Crystal record: V2GeO5 (Cmc21)

The starting structure is that of Bi2SiO5 (Cmc21), with Bi replaced by V, and Si replaced by Ge.

VASP relaxed the atoms and the lattice in PBE+U, with PBE PAW potentials (O, V_pv, Ge_d), a 520 eV cutoff, Gaussian smearing of 0.05 eV, U = 3.25 eV on V d and 5×5×5 k-points along the computed cell's own vectors. r2SCAN was run once at that geometry, with no U, from the same starting spins. The spins are collinear and spin–orbit coupling is left out, so no moment has an orbital part. An atom's moment is the part within a sphere round it, so the atoms' moments needn't add up to the cell's. In a test, such moments on V to Ni lay typically 0.2 to 0.4 μB from measured ordered moments. In a test, a search of spin orders like the one below ended with antiparallel spins for three in four known antiferromagnets, and with parallel ones for seven in eight ferromagnets.

Computing times, on virtual CPUs of a shared Intel Xeon server
Method | k-points | Work | Runs | Total CPU time
PBE+U (VASP) | 5×5×5 | 1 cell of 16 atoms, relaxed | 6 | 1.8 h
r2SCAN (VASP) | 5×5×5 | 1 cell of 16 atoms, fixed geometry | 1 | 44 min
A total includes any relaxation, mostly from another method's geometry, and further runs for band edges, spin states, other properties or references, whose cells and meshes can differ.

The PBE+U formation energy is against the pure elements, each relaxed by the same method but with no U on V. It includes the fitted corrections of Wang et al. (2021) that the Materials Project uses: −0.687 eV for each O and −1.700 eV for each V. In a test on known compounds, such values lay typically 0.05 eV per atom from measured enthalpies, and over 0.18 in one case of ten. It doesn't show whether the crystal is stable against other compounds.

Net spin moment of the 16-atom cell: PBE+U gives 0.00 μB, r2SCAN gives 0.00 μB
Formation energy: PBE+U gives −2.264 eV/atom
Volume: PBE+U gives 11.26 Å³ per atom

In PBE+U the state given has antiparallel spins that cancel, and a gap at the computed k-points. Its spins started with sizes of 3 μB on V. The crystal was first relaxed from a start with parallel spins, and two other patterns of signs were then tried at that geometry. The lower lay 13 meV per atom of V below the first state, so it was relaxed in its turn and is the one given. The first had parallel spins, with a net moment of 8.00 μB for this cell. An order that wasn't tried may lie lower. The relaxation kept the symmetry of the atoms and their starting spins. Any distortions of under 0.02 Å were then averaged out.

The crystal is orthorhombic (Cmc21). Its 16-atom cell in POSCAR format:
V2GeO5
1.0
7.1701 -2.4942 0
7.1701 2.4942 0
0 0 5.0378
O V Ge
10 4 2
Direct
0.2607 0.2853 0.4906
0.7393 0.7147 0.9906
0.2853 0.2607 0.9906
0.7147 0.7393 0.4906
0.7855 0.0128 0.3994
0.2145 0.9872 0.8994
0.3856 0.6144 0.4562
0.6144 0.3856 0.9562
0.9872 0.2145 0.3994
0.0128 0.7855 0.8994
0.6192 0.0146 0.7302
0.3808 0.9854 0.2302
0.0146 0.6192 0.2302
0.9854 0.3808 0.7302
0.7147 0.2853 0.3015
0.2853 0.7147 0.8015

Spin moments in μB, in the same order of atoms:
PBE+U: 0.00 0.00 0.00 0.00 0.00 0.00 0.00 0.00 0.00 0.00 1.89 1.89 −1.89 −1.89 0.00 0.00
r2SCAN: 0.00 0.00 0.00 0.00 0.00 0.00 0.00 0.00 0.00 0.00 1.82 1.82 −1.82 −1.82 0.00 0.00